Orthorhombic TlScO2 from first principles

This crystal was modelled from TlGaO2 (Ima2) by replacing Ga by Sc.

HSE06: hybrid DFT (VASP), gave the structure
r2SCAN: meta-GGA DFT (VASP), relaxed for itself
MACE-MPA-0: machine-learned potential, relaxed for itself
v2-sregTM: meta-GGA DFT (VASP), at the HSE06 geometry

Computing times, on virtual CPUs of a shared AMD EPYC server
Method | k-points | One run
HSE06 (VASP) | 3×3×3 | 6.3 min on 12 CPUs
r2SCAN (VASP) | 7×7×7 | 5.7 min on 2 CPUs
v2-sregTM (VASP) | 7×7×7 | 4.4 min on 2 CPUs
r2SCANh (VASP) | 3×3×3 | 5.4 min on 8 CPUs
HSE06+BSE (VASP) | 6×6×6 | 28 min on 16 CPUs
MACE-MPA-0 | n/a | under 1 s on 1 CPU
One run is the wall time to compute the 8-atom cell from scratch, at fixed geometry with those k-points, plus any analysis of its bands, orbitals and charges, which differs between methods. Semilocal runs correct the energies, forces and stresses of HSE06 (VASP) and r2SCANh (VASP) for a coarse k-mesh, and a single run's time leaves them out. The time of a method with +BSE in its name includes its semilocal bands and screening, but not the run whose gap it borrows.

Spin-orbit coupling is left out of the properties listed below, though the crystal holds Tl. v2-sregTM is a simplified and regularised form of Tao and Mo's meta-GGA. v2-sregTM typically makes a semiconductor's gap 0.9 eV too narrow. The HSE06 k-mesh is coarse, which can put its gap about 0.05 eV off.

data_TlScO2
_symmetry_space_group_name_H-M 'Ima2'
_symmetry_Int_Tables_number 46
_cell_length_a 6.147
_cell_length_b 8.466
_cell_length_c 5.629
_cell_angle_alpha 90
_cell_angle_beta 90
_cell_angle_gamma 90
loop_
_atom_site_label
_atom_site_fract_x
_atom_site_fract_y
_atom_site_fract_z
O1 0 0 0.3551
O2 0.25 0.3404 0.3227
Sc1 0.25 0.1282 0.4735
Tl1 0.75 0.1167 0.0134

Sc has 4 O at 1.98 to 2.00 Å; Tl has 3 O at 2.57 to 2.65 Å.

At 0 K, MACE-MPA-0 finds no imaginary vibration in a supercell of 64 atoms.

Property | Method and value
Band gap (eV) | HSE06 gives 3.60, r2SCAN gives 3.01, v2-sregTM gives 2.73
Formation energy (eV/atom) | HSE06 gives −2.425, r2SCAN gives −2.537, MACE-MPA-0 gives −2.445
Volume per atom (Å³) | HSE06 gives 18.31, r2SCAN gives 18.05, MACE-MPA-0 gives 19.04
Bulk modulus (GPa) | MACE-MPA-0 gives 42
Harmonic-mean electron mass (m_e) | r2SCAN gives 0.560
Harmonic-mean hole mass (m_e) | r2SCAN gives 1.33

In HSE06 the gap is indirect. Excitons were added by the Bethe-Salpeter equation (HSE06+BSE, in VASP), on r2SCAN bands moved rigidly to the gap of HSE06. The equation's k-mesh and limited bands can put its refractive index 5% off, or 10% near the absorption edge. HSE06's gap is often 1 to 3 eV too narrow in a wide-gap crystal, and about 1 eV in a thin film, which puts the excitons too low by as much, and an index up to 15% too high. In HSE06+BSE, the mean refractive index at 589 nm is 2.47.